Relaxed structures: NbC

In NbC, one Nb atom in 16 was replaced by V, Zr or Sn. All runs used one cell of 32 atoms, in which the atoms and the lattice relaxed.

V substituting for Nb in NbC (Fm-3m), 1 in 16, relaxed in PBEsol (VASP):
{"group": "Im-3m", "cell": {"a": 8.864}, "sites": [["C", "8c", 0.25, 0.25, 0.25], ["C", "12d", 0, 0.25, 0.5], ["C", "12e", 0, 0, 0.2453], ["Nb", "6b", 0, 0, 0.5], ["Nb", "24h", 0, 0.2485, 0.2485], ["V", "2a", 0, 0, 0]]}

Zr substituting for Nb in NbC (Fm-3m), 1 in 16, relaxed in PBEsol (VASP):
{"group": "Im-3m", "cell": {"a": 8.922}, "sites": [["C", "8c", 0.25, 0.25, 0.25], ["C", "12d", 0, 0.25, 0.5], ["C", "12e", 0, 0, 0.2533], ["Nb", "6b", 0, 0, 0.5], ["Nb", "24h", 0, 0.2512, 0.2512], ["Zr", "2a", 0, 0, 0]]}

Sn substituting for Nb in NbC (Fm-3m), 1 in 16, relaxed in PBEsol (VASP):
{"group": "Im-3m", "cell": {"a": 8.932}, "sites": [["C", "8c", 0.25, 0.25, 0.25], ["C", "12d", 0, 0.25, 0.5], ["C", "12e", 0, 0, 0.2526], ["Nb", "6b", 0, 0, 0.5], ["Nb", "24h", 0, 0.2539, 0.2539], ["Sn", "2a", 0, 0, 0]]}
